Crystal record: Ba4HfSnNb2O12 (P4/mmm)

This crystal was derived from Ba2HfTiO6 (Pmm2; itself made from BaTiO3 by substitution) by replacing 50% of the Hf by Sn in an ordered pattern, then replacing Ti by Nb.

Method
PBEsol: plane-wave DFT (VASP), gave the structure
MACE-MPA-0: machine-learned potential, relaxed for itself

Computing times, on virtual CPUs of a shared server
Method | k-points | One run
PBEsol (VASP) | 6×6×4 | 2.9 min on 16 CPUs
MACE-MPA-0 | n/a | under 1 s on 1 CPU
One run is the wall time to compute the 20-atom cell from scratch, at fixed geometry with those k-points, plus any analysis of its bands, orbitals and charges, which differs between methods.

The density of states is a broadened average over interpolated bands, and can be 20% or more from the value at the Fermi level itself. The orbitals' densities at the program's own Fermi level add up to more than the PBEsol density of states. Two such values in three are over 10% too low, and some by half.

Properties
Method | Formation energy (eV/atom) | Volume per atom (Å³) | Bulk modulus (GPa) | Density of states within 0.4 eV of E_F (states/eV per atom)
PBEsol | −2.917 | 13.93 | n/a | 0.23
MACE-MPA-0 | −2.915 | 14.65 | 140 | n/a

It has no band gap in PBEsol, and the states at the Fermi level are mainly Nb d.

Stability
At 0 K, MACE-MPA-0 finds no imaginary vibration in a supercell of 80 atoms.

Structure
data_Ba4HfSnNb2O12
_symmetry_space_group_name_H-M 'P4/mmm'
_symmetry_Int_Tables_number 123
_cell_length_a 5.803
_cell_length_b 5.803
_cell_length_c 8.275
_cell_angle_alpha 90
_cell_angle_beta 90
_cell_angle_gamma 90
loop_
_atom_site_label
_atom_site_fract_x
_atom_site_fract_y
_atom_site_fract_z
O1 0.5 0.5 0.253
O2 0 0 0.2519
O3 0.2503 0.2503 0
O4 0.2502 0.2502 0.5
Nb1 0.5 0.5 0.5
Nb2 0 0 0.5
Ba1 0 0.5 0.253
Sn1 0.5 0.5 0
Hf1 0 0 0